Relaxed structures: ZrPdAg

In ZrPdAg, every Zr atom was replaced by Nb, Hf or Ta. Each began in the structure of ZrPdAg, and the atoms and the lattice relaxed within its symmetry.

ZrPdAg (I4mm), relaxed in PBEsol (VASP):
{"group": "I4mm", "cell": {"a": 3.478, "c": 8.676}, "sites": [["Ag", "2a", 0, 0, 0.3243], ["Pd", "2a", 0, 0, 0.6546], ["Zr", "2a", 0, 0, 0.9993]]}

ZrPdAg (I4mm), relaxed in WC (GPAW):
{"group": "I4mm", "cell": {"a": 3.484, "c": 8.684}, "sites": [["Ag", "2a", 0, 0, 0.3244], ["Pd", "2a", 0, 0, 0.6545], ["Zr", "2a", 0, 0, 0.9992]]}

ZrPdAg (I4mm), relaxed in rMS-RPBEl (VASP):
{"group": "I4mm", "cell": {"a": 3.508, "c": 8.757}, "sites": [["Ag", "2a", 0, 0, 0.3245], ["Pd", "2a", 0, 0, 0.6541], ["Zr", "2a", 0, 0, 0.9997]]}

ZrPdAg (I4mm), relaxed in rSCAN (VASP):
{"group": "I4mm", "cell": {"a": 3.507, "c": 8.756}, "sites": [["Ag", "2a", 0, 0, 0.3244], ["Pd", "2a", 0, 0, 0.6539], ["Zr", "2a", 0, 0, 0.9999]]}

ZrPdAg (I4mm), relaxed in HSE06 (VASP):
{"group": "I4mm", "cell": {"a": 3.506, "c": 8.768}, "sites": [["Ag", "2a", 0, 0, 0.3245], ["Pd", "2a", 0, 0, 0.6533], ["Zr", "2a", 0, 0, 0.0004]]}

NbPdAg (I4mm), unstable to distortion according to a learned potential, relaxed in PBEsol (VASP):
{"group": "I4mm", "cell": {"a": 3.359, "c": 8.58}, "sites": [["Ag", "2a", 0, 0, 0.3223], ["Nb", "2a", 0, 0, 0.9971], ["Pd", "2a", 0, 0, 0.6588]]}

NbPdAg (I4mm), unstable to distortion according to a learned potential, relaxed in WC (GPAW):
{"group": "I4mm", "cell": {"a": 3.369, "c": 8.589}, "sites": [["Ag", "2a", 0, 0, 0.3225], ["Nb", "2a", 0, 0, 0.997], ["Pd", "2a", 0, 0, 0.6587]]}

NbPdAg (I4mm), unstable to distortion according to a learned potential, relaxed in rMS-RPBEl (VASP):
{"group": "I4mm", "cell": {"a": 3.38, "c": 8.638}, "sites": [["Ag", "2a", 0, 0, 0.3224], ["Nb", "2a", 0, 0, 0.9974], ["Pd", "2a", 0, 0, 0.6583]]}

NbPdAg (I4mm), unstable to distortion according to a learned potential, relaxed in rSCAN (VASP):
{"group": "I4mm", "cell": {"a": 3.388, "c": 8.693}, "sites": [["Ag", "2a", 0, 0, 0.322], ["Nb", "2a", 0, 0, 0.9972], ["Pd", "2a", 0, 0, 0.659]]}

HfPdAg (I4mm), relaxed in PBEsol (VASP):
{"group": "I4mm", "cell": {"a": 3.444, "c": 8.652}, "sites": [["Ag", "2a", 0, 0, 0.325], ["Hf", "2a", 0, 0, 0.9997], ["Pd", "2a", 0, 0, 0.6535]]}

HfPdAg (I4mm), relaxed in WC (GPAW):
{"group": "I4mm", "cell": {"a": 3.457, "c": 8.674}, "sites": [["Ag", "2a", 0, 0, 0.325], ["Hf", "2a", 0, 0, 0.9994], ["Pd", "2a", 0, 0, 0.6538]]}

HfPdAg (I4mm), relaxed in rMS-RPBEl (VASP):
{"group": "I4mm", "cell": {"a": 3.463, "c": 8.737}, "sites": [["Ag", "2a", 0, 0, 0.3252], ["Hf", "2a", 0, 0, 0.0004], ["Pd", "2a", 0, 0, 0.6526]]}

HfPdAg (I4mm), relaxed in rSCAN (VASP):
{"group": "I4mm", "cell": {"a": 3.464, "c": 8.739}, "sites": [["Ag", "2a", 0, 0, 0.3252], ["Hf", "2a", 0, 0, 0.0005], ["Pd", "2a", 0, 0, 0.6525]]}

TaPdAg (I4mm), unstable to distortion according to a learned potential, relaxed in PBEsol (VASP):
{"group": "I4mm", "cell": {"a": 3.356, "c": 8.555}, "sites": [["Ag", "2a", 0, 0, 0.3224], ["Pd", "2a", 0, 0, 0.6587], ["Ta", "2a", 0, 0, 0.9971]]}

TaPdAg (I4mm), unstable to distortion according to a learned potential, relaxed in WC (GPAW):
{"group": "I4mm", "cell": {"a": 3.366, "c": 8.57}, "sites": [["Ag", "2a", 0, 0, 0.3226], ["Pd", "2a", 0, 0, 0.6586], ["Ta", "2a", 0, 0, 0.997]]}

TaPdAg (I4mm), unstable to distortion according to a learned potential, relaxed in rMS-RPBEl (VASP):
{"group": "I4mm", "cell": {"a": 3.372, "c": 8.601}, "sites": [["Ag", "2a", 0, 0, 0.3227], ["Pd", "2a", 0, 0, 0.6581], ["Ta", "2a", 0, 0, 0.9975]]}

TaPdAg (I4mm), unstable to distortion according to a learned potential, relaxed in rSCAN (VASP):
{"group": "I4mm", "cell": {"a": 3.374, "c": 8.639}, "sites": [["Ag", "2a", 0, 0, 0.3225], ["Pd", "2a", 0, 0, 0.6583], ["Ta", "2a", 0, 0, 0.9974]]}

TaPdAg (I4mm), unstable to distortion according to a learned potential, relaxed in HSE06 (VASP):
{"group": "I4mm", "cell": {"a": 3.371, "c": 8.616}, "sites": [["Ag", "2a", 0, 0, 0.3226], ["Pd", "2a", 0, 0, 0.6585], ["Ta", "2a", 0, 0, 0.9971]]}

NbPdAg (I4mm), held on the lattice of ZrPdAg, relaxed in r2SCAN (VASP):
{"group": "I4mm", "cell": {"a": 3.508, "c": 8.767}, "sites": [["Ag", "2a", 0, 0, 0.3231], ["Nb", "2a", 0, 0, 0.998], ["Pd", "2a", 0, 0, 0.657]]}

NbPdAg (I4mm), held on the lattice of ZrPdAg, relaxed in PBEsol (VASP):
{"group": "I4mm", "cell": {"a": 3.478, "c": 8.676}, "sites": [["Ag", "2a", 0, 0, 0.3231], ["Nb", "2a", 0, 0, 0.9977], ["Pd", "2a", 0, 0, 0.6574]]}

NbPdAg (I4mm), held on the lattice of ZrPdAg, relaxed in WC (GPAW):
{"group": "I4mm", "cell": {"a": 3.484, "c": 8.684}, "sites": [["Ag", "2a", 0, 0, 0.3233], ["Nb", "2a", 0, 0, 0.9975], ["Pd", "2a", 0, 0, 0.6574]]}

NbPdAg (I4mm), held on the lattice of ZrPdAg, relaxed in rMS-RPBEl (VASP):
{"group": "I4mm", "cell": {"a": 3.508, "c": 8.757}, "sites": [["Ag", "2a", 0, 0, 0.3233], ["Nb", "2a", 0, 0, 0.9982], ["Pd", "2a", 0, 0, 0.6567]]}

NbPdAg (I4mm), held on the lattice of ZrPdAg, relaxed in rSCAN (VASP):
{"group": "I4mm", "cell": {"a": 3.507, "c": 8.756}, "sites": [["Ag", "2a", 0, 0, 0.3229], ["Nb", "2a", 0, 0, 0.9975], ["Pd", "2a", 0, 0, 0.6579]]}
